Computed properties of HgCP2 (P21/c)

HgCP2 was modelled from HgCN2 (P21/c) by replacing N by P.

Method
The geometry is from r2SCAN+rVV10 (our DFT code, 500 eV cutoff) under symmetry constraints. Single-point runs followed with the hybrid HSE06 (our DFT code). Values from rVV10 (our DFT code) follow a separate relaxation.

Computing times, on virtual CPUs of a shared AMD EPYC server
Method | k-points | One run
r2SCAN+rVV10 (our DFT code) | 6×5×5 | 58 s on 2 CPUs
rVV10 (our DFT code) | 6×5×5 | 72 s on 1 CPU
r2SCAN+SOC (our DFT code) | 6×5×5 | 3.4 min on 8 CPUs
HSE06 (our DFT code) | 3×3×3 | 74 s on 2 CPUs
One run is the wall time to compute the 16-atom cell from scratch, at fixed geometry with those k-points, plus any analysis of its bands, orbitals and charges, which differs between methods. Semilocal runs correct the energies, forces and stresses of HSE06 (our DFT code) for a coarse k-mesh, and a single run's time leaves them out.

An atom moved by 1.4 Å as the cell relaxed, so its bonds may not be those that it was built with. The cell's proportions changed by 34% as it relaxed. Spin-orbit coupling is left out of the properties listed below, though the crystal holds Hg. The formation energy's elemental references include diamond-cubic C and orthorhombic P. The HSE06 k-mesh is coarse, which can put its gap about 0.05 eV off.

Structure
data_HgCP2
_symmetry_space_group_name_H-M 'P21/c'
_symmetry_Int_Tables_number 14
_cell_length_a 6.064
_cell_length_b 7.499
_cell_length_c 7.992
_cell_angle_alpha 90
_cell_angle_beta 96.1
_cell_angle_gamma 90
loop_
_atom_site_label
_atom_site_fract_x
_atom_site_fract_y
_atom_site_fract_z
C1 0.5661 0.1542 0.2387
P1 0.3496 0.1593 0.1107
P2 0.1941 0.6545 0.1275
Hg1 0.014 0.9103 0.2526

Properties
Property | Method and value
Band gap (eV) | r2SCAN+rVV10 gives 0.74, HSE06 gives 1.13, rVV10 gives 0.61
Formation energy (eV/atom) | r2SCAN+rVV10 gives 0.617, rVV10 gives 0.563
Volume per atom (Å³) | r2SCAN+rVV10 gives 22.58, rVV10 gives 23.62
Bulk modulus (GPa) | rVV10 gives 16

In r2SCAN+rVV10 the gap is indirect; the valence edge is mainly P p. OptPBE-vdW in the program VASP disagrees on the volume per atom, giving 25.30 Å³. Local-orbital LDA in the program SIESTA has no result, as it relaxes the crystal to another structure.

Stability
At 0 K, r2SCAN+rVV10 finds no imaginary vibration at the zone centre. In r2SCAN+rVV10 it is unstable against its elements.